Relaxed structures: Rb3WO3F3

Shear strain was applied to Rb3WO3F3 between [1-100] and [11-20]. The strain is the decrease of the right angle between them, in hundredths of a radian. Indices refer to the conventional cell of the ordered crystal (R3). Only the atoms relaxed in the strained cells.

Rb3WO3F3 (R3), +1.5% shear strain between [1-100] and [11-20], relaxed in r2SCAN:
10
Lattice="-1.8467 3.2267 -5.2325 3.7421 0.0281 -5.2325 -1.8954 -3.2548 -5.2325" pbc="T T T"
Rb 0 0.001 -15.689
O 1.095 1.127 -12.628
W -0.006 0 -11.809
F 1.455 -0.415 -10.379
F -0.319 1.46 -10.353
F -1.065 -1.027 -10.325
Rb 0.011 -0.003 -7.876
O 2.289 1.71 -7.355
O 0.28 -2.829 -7.325
Rb 0.002 0.004 -3.795

Rb3WO3F3 (R3), +1.5% shear strain between [1-100] and [11-20], relaxed in PBEsol:
10
Lattice="-1.8353 3.2067 -5.2599 3.7189 0.0279 -5.2599 -1.8836 -3.2346 -5.2599" pbc="T T T"
W -0.005 0 -11.857
F -1.084 -1.012 -10.38
F 1.443 -0.434 -10.419
F -0.306 1.463 -10.403
Rb 0.011 -0.003 -7.95
O 0.276 -2.786 -7.357
O -2.598 1.088 -7.41
O 2.263 1.68 -7.376
Rb 0.001 0.005 -3.802
Rb -0.001 0 -0.049

Rb3WO3F3 (R3), +3% shear strain between [1-100] and [11-20], relaxed in r2SCAN:
10
Lattice="-1.8224 3.2127 -5.2325 3.7421 0.0561 -5.2325 -1.9197 -3.2688 -5.2325" pbc="T T T"
Rb 0.001 0.004 -15.681
O 1.066 1.12 -12.667
W -0.013 -0.001 -11.81
F 1.478 -0.402 -10.409
F -0.291 1.465 -10.356
F -1.042 -1.027 -10.3
Rb 0.02 -0.005 -7.872
O 2.287 1.717 -7.353
O 0.231 -2.823 -7.292
Rb 0.005 0.008 -3.794

Rb3WO3F3 (R3), +3% shear strain between [1-100] and [11-20], relaxed in PBEsol:
10
Lattice="-1.8111 3.1927 -5.2599 3.7189 0.0558 -5.2599 -1.9077 -3.2485 -5.2599" pbc="T T T"
O 1.1 1.11 -12.701
W -0.009 -0.001 -11.857
F -1.068 -1.011 -10.36
F 1.459 -0.423 -10.439
F -0.285 1.468 -10.407
Rb 0.022 -0.006 -7.95
O 2.266 1.687 -7.371
O 0.233 -2.779 -7.334
Rb 0.003 0.009 -3.801
Rb -0.002 0.002 -0.043

Rb3WO3F3 (R3), +4.5% shear strain between [1-100] and [11-20], relaxed in r2SCAN:
10
Lattice="-1.7981 3.1987 -5.2325 3.7421 0.0842 -5.2325 -1.944 -3.2828 -5.2325" pbc="T T T"
Rb 0.001 0.01 -15.668
O 1.038 1.113 -12.705
W -0.019 -0.002 -11.812
F 1.5 -0.388 -10.439
F -0.266 1.469 -10.361
F -1.019 -1.029 -10.277
Rb 0.028 -0.007 -7.868
O 0.185 -2.817 -7.262
O 2.287 1.723 -7.349
Rb 0.007 0.012 -3.792

Rb3WO3F3 (R3), +4.5% shear strain between [1-100] and [11-20], relaxed in PBEsol:
10
Lattice="-1.787 3.1788 -5.2599 3.7189 0.0837 -5.2599 -1.9319 -3.2625 -5.2599" pbc="T T T"
O 1.075 1.101 -12.738
W -0.015 -0.002 -11.859
F 1.477 -0.408 -10.463
F -0.263 1.474 -10.415
F -1.05 -1.01 -10.338
Rb 0.032 -0.009 -7.947
O 2.269 1.692 -7.364
O 0.189 -2.775 -7.31
Rb 0.005 0.013 -3.8
Rb 0 0.008 -0.028
